Relaxed structures: HfSnSi2CGe3

In HfSnSi2CGe3, every Sn atom was replaced by Nb, Ta or Pb. Each began in the structure of HfSnSi2CGe3, and the atoms and the lattice relaxed within its symmetry.

HfSnSi2CGe3 (Cm), relaxed in PBEsol (our DFT code):
{"group": "Cm", "cell": {"a": 13.552, "b": 3.798, "c": 6.151, "beta": 97.49}, "sites": [["C", "2a", 0.3088, 0, 0.4133], ["Ge", "2a", 0.0493, 0.5, 0.2532], ["Ge", "2a", 0.0838, 0, 0.6419], ["Ge", "2a", 0.3327, 0.5, 0.8809], ["Hf", "2a", 0.4505, 0, 0.6351], ["Si", "2a", 0.0148, 0, 0.9944], ["Si", "2a", 0.2562, 0, 0.6785], ["Sn", "2a", 0.2538, 0.5, 0.2528]]}

HfSnSi2CGe3 (Cm), relaxed in BEEF-vdW (VASP):
{"group": "Cm", "cell": {"a": 13.667, "b": 3.899, "c": 6.292, "beta": 98.05}, "sites": [["C", "2a", 0.3082, 0, 0.4234], ["Ge", "2a", 0.0464, 0.5, 0.2389], ["Ge", "2a", 0.0845, 0, 0.6451], ["Ge", "2a", 0.3309, 0.5, 0.8849], ["Hf", "2a", 0.4546, 0, 0.626], ["Si", "2a", 0.0137, 0, 0.9882], ["Si", "2a", 0.2582, 0, 0.6851], ["Sn", "2a", 0.2536, 0.5, 0.2583]]}

HfSnSi2CGe3 (Cm), relaxed in r2SCAN+SOC (our DFT code):
{"group": "Cm", "cell": {"a": 13.456, "b": 3.88, "c": 6.229, "beta": 97.8}, "sites": [["C", "2a", 0.3062, 0, 0.4215], ["Ge", "2a", 0.048, 0.5, 0.235], ["Ge", "2a", 0.0846, 0, 0.6545], ["Ge", "2a", 0.3304, 0.5, 0.8862], ["Hf", "2a", 0.4565, 0, 0.6122], ["Si", "2a", 0.0131, 0, 0.9947], ["Si", "2a", 0.2581, 0, 0.6885], ["Sn", "2a", 0.253, 0.5, 0.2575]]}

HfNbSi2CGe3 (Cm), unstable to distortion according to a learned potential, relaxed in PBEsol (our DFT code):
{"group": "Cm", "cell": {"a": 13.354, "b": 3.414, "c": 6.383, "beta": 114.61}, "sites": [["C", "2a", 0.1974, 0.5, 0.6674], ["Ge", "2a", 0.1651, 0, 0.1249], ["Ge", "2a", 0.3791, 0.5, 0.231], ["Ge", "2a", 0.4375, 0, 0.6278], ["Hf", "2a", 0.054, 0.5, 0.3402], ["Nb", "2a", 0.2871, 0, 0.8636], ["Si", "2a", 0.2684, 0.5, 0.4668], ["Si", "2a", 0.4614, 0.5, 0.9283]]}

HfNbSi2CGe3 (Cm), unstable to distortion according to a learned potential, relaxed in r2SCAN+SOC (our DFT code):
{"group": "Cm", "cell": {"a": 13.407, "b": 3.475, "c": 6.402, "beta": 114.68}, "sites": [["C", "2a", 0.2021, 0.5, 0.6672], ["Ge", "2a", 0.1636, 0, 0.1305], ["Ge", "2a", 0.3818, 0.5, 0.23], ["Ge", "2a", 0.4317, 0, 0.6268], ["Hf", "2a", 0.0535, 0.5, 0.3484], ["Nb", "2a", 0.2887, 0, 0.8658], ["Si", "2a", 0.2653, 0.5, 0.4546], ["Si", "2a", 0.4633, 0.5, 0.9267]]}

HfNbSi2CGe3 (Cm), unstable to distortion according to a learned potential, relaxed in HSE06 (our DFT code):
{"group": "Cm", "cell": {"a": 13.421, "b": 3.449, "c": 6.416, "beta": 114.76}, "sites": [["C", "2a", 0.2018, 0.5, 0.6676], ["Ge", "2a", 0.1643, 0, 0.1272], ["Ge", "2a", 0.3796, 0.5, 0.2278], ["Ge", "2a", 0.4331, 0, 0.6274], ["Hf", "2a", 0.0535, 0.5, 0.3499], ["Nb", "2a", 0.2896, 0, 0.8652], ["Si", "2a", 0.2657, 0.5, 0.4581], ["Si", "2a", 0.4624, 0.5, 0.9267]]}

HfTaSi2CGe3 (Cm), relaxed in PBEsol (our DFT code):
{"group": "Cm", "cell": {"a": 13.27, "b": 3.639, "c": 6.345, "beta": 109.91}, "sites": [["C", "2a", 0.2034, 0.5, 0.5777], ["Ge", "2a", 0.1953, 0, 0.1196], ["Ge", "2a", 0.3768, 0, 0.9199], ["Ge", "2a", 0.4623, 0.5, 0.4373], ["Hf", "2a", 0.0607, 0.5, 0.2481], ["Si", "2a", 0.0046, 0, 0.8719], ["Si", "2a", 0.2773, 0.5, 0.382], ["Ta", "2a", 0.1697, 0, 0.6934]]}

HfTaSi2CGe3 (Cm), relaxed in r2SCAN+SOC (our DFT code):
{"group": "Cm", "cell": {"a": 13.224, "b": 3.688, "c": 6.377, "beta": 109.28}, "sites": [["C", "2a", 0.2026, 0.5, 0.5753], ["Ge", "2a", 0.1932, 0, 0.118], ["Ge", "2a", 0.3807, 0, 0.917], ["Ge", "2a", 0.4626, 0.5, 0.4453], ["Hf", "2a", 0.0589, 0.5, 0.2522], ["Si", "2a", 0.0035, 0, 0.8725], ["Si", "2a", 0.2752, 0.5, 0.3755], ["Ta", "2a", 0.1734, 0, 0.6943]]}

HfTaSi2CGe3 (Cm), relaxed in HSE06 (our DFT code):
{"group": "Cm", "cell": {"a": 13.268, "b": 3.686, "c": 6.363, "beta": 109.68}, "sites": [["C", "2a", 0.2033, 0.5, 0.5771], ["Ge", "2a", 0.1938, 0, 0.1184], ["Ge", "2a", 0.3791, 0, 0.9194], ["Ge", "2a", 0.4622, 0.5, 0.4424], ["Hf", "2a", 0.0595, 0.5, 0.25], ["Si", "2a", 0.0037, 0, 0.8719], ["Si", "2a", 0.2759, 0.5, 0.3789], ["Ta", "2a", 0.1723, 0, 0.6921]]}

HfPbSi2CGe3 (Cm), relaxed in PBEsol (our DFT code):
{"group": "Cm", "cell": {"a": 13.612, "b": 3.872, "c": 6.23, "beta": 98.37}, "sites": [["C", "2a", 0.311, 0, 0.4256], ["Ge", "2a", 0.0394, 0.5, 0.2474], ["Ge", "2a", 0.0851, 0, 0.6456], ["Ge", "2a", 0.3364, 0.5, 0.8771], ["Hf", "2a", 0.4533, 0, 0.6321], ["Pb", "2a", 0.2493, 0.5, 0.2457], ["Si", "2a", 0.0172, 0, 0.9936], ["Si", "2a", 0.2583, 0, 0.683]]}

HfPbSi2CGe3 (Cm), relaxed in BEEF-vdW (VASP):
{"group": "Cm", "cell": {"a": 13.767, "b": 3.981, "c": 6.398, "beta": 99.1}, "sites": [["C", "2a", 0.3117, 0, 0.4378], ["Ge", "2a", 0.036, 0.5, 0.2315], ["Ge", "2a", 0.0855, 0, 0.6466], ["Ge", "2a", 0.3337, 0.5, 0.8813], ["Hf", "2a", 0.4574, 0, 0.6264], ["Pb", "2a", 0.2499, 0.5, 0.2533], ["Si", "2a", 0.0153, 0, 0.9846], ["Si", "2a", 0.2605, 0, 0.6885]]}

HfPbSi2CGe3 (Cm), relaxed in r2SCAN+SOC (our DFT code):
{"group": "Cm", "cell": {"a": 13.53, "b": 3.943, "c": 6.318, "beta": 98.34}, "sites": [["C", "2a", 0.3095, 0, 0.4331], ["Ge", "2a", 0.0402, 0.5, 0.2294], ["Ge", "2a", 0.0858, 0, 0.6574], ["Ge", "2a", 0.3322, 0.5, 0.8826], ["Hf", "2a", 0.459, 0, 0.6115], ["Pb", "2a", 0.2496, 0.5, 0.2531], ["Si", "2a", 0.0138, 0, 0.9918], ["Si", "2a", 0.2601, 0, 0.691]]}

HfPbSi2CGe3 (Cm), relaxed in HSE06 (our DFT code):
{"group": "Cm", "cell": {"a": 13.547, "b": 3.938, "c": 6.303, "beta": 98.39}, "sites": [["C", "2a", 0.3093, 0, 0.4308], ["Ge", "2a", 0.0404, 0.5, 0.2319], ["Ge", "2a", 0.0857, 0, 0.6547], ["Ge", "2a", 0.3323, 0.5, 0.8823], ["Hf", "2a", 0.4577, 0, 0.615], ["Pb", "2a", 0.2502, 0.5, 0.2541], ["Si", "2a", 0.0148, 0, 0.9923], ["Si", "2a", 0.2597, 0, 0.6889]]}
